Relaxed structures: TaNbC2

One point defect at a time was put into TaNbC2: C vacancy (next to 2 Nb and 3 Ta); B interstitial. The perfect cell has 48 atoms. Its lattice was held, and the atoms relaxed.

A neutral C vacancy (next to 2 Nb and 3 Ta) in TaNbC2 (P-6m2), 48-atom cell, relaxed in LDA:
{"group": "R32", "cell": {"a": 12.684, "c": 13.098}, "sites": [["C", "6c", 0, 0, 0.164], ["C", "9d", 0, 0.3348, 0], ["C", "9d", 0, 0.8325, 0], ["C", "9e", 0, 0.4982, 0.5], ["C", "18f", 0.0001, 0.8367, 0.3334], ["C", "18f", 0.0033, 0.5059, 0.1668], ["Nb", "3a", 0, 0, 0], ["Nb", "6c", 0, 0, 0.3252], ["Nb", "9d", 0, 0.5019, 0], ["Nb", "18f", 0.0013, 0.5006, 0.3332], ["Ta", "9e", 0, 0.3299, 0.5], ["Ta", "9e", 0, 0.8411, 0.5], ["Ta", "18f", 0.0004, 0.8322, 0.8332]]}

A neutral B interstitial in TaNbC2 (P-6m2), 48-atom cell, relaxed in LDA:
49
Lattice="3.6616 6.342 -4.3659 3.6616 -6.342 -4.3659 -7.3231 0 -4.3659" pbc="T T T"
C -1.626 -1.158 -11.148
C -2.164 -5.078 -8.965
C 0.257 -2.197 -8.978
Ta -1.665 -1.11 -8.97
Ta 1.895 -0.947 -8.979
C -1.838 0.99 -8.966
C 1.572 1.194 -8.956
Ta -0.145 2.329 -8.957
C -3.449 4.069 -8.953
Nb -2.026 -5.158 -6.763
C -0.114 -4.33 -6.783
C 3.331 -4.102 -6.793
C -3.922 -3.981 -6.772
Nb 0.237 -2.235 -6.809
Nb 3.717 -2.031 -6.794
Nb -3.571 -1.928 -6.793
C -1.521 -1.184 -6.796
C 1.933 -0.914 -6.793
Nb -1.898 0.964 -6.806
Nb 5.462 0.991 -6.771
Nb 1.683 1.158 -6.782
C -3.767 2.024 -6.789
C 3.601 1.976 -6.772
C -0.248 2.273 -6.782
Nb -3.507 4.154 -6.782
Nb 0.062 4.356 -6.759
C -1.791 5.443 -6.776
C 1.746 -5.426 -4.593
Ta -0.06 -4.34 -4.604
Ta 3.413 -4.069 -4.599
C 0.443 -2.355 -4.6
C 3.756 -1.946 -4.606
C -3.514 -1.76 -4.593
Ta -1.435 -1.268 -4.599
Ta 1.911 -0.927 -4.595
Ta -5.487 -0.847 -4.592
B -3.314 -0.185 -4.599
C -2.051 0.778 -4.605
C 1.595 1.235 -4.609
Ta -3.829 2.027 -4.607
Ta 3.611 2.026 -4.586
Ta -0.245 2.155 -4.608
C 0.07 4.292 -4.599
Ta 1.973 5.191 -4.595
Nb 0.237 -2.236 -2.39
C -1.551 -1.236 -2.403
C 1.876 -0.885 -2.416
Nb -1.933 0.91 -2.406
Nb 1.636 1.184 -2.436
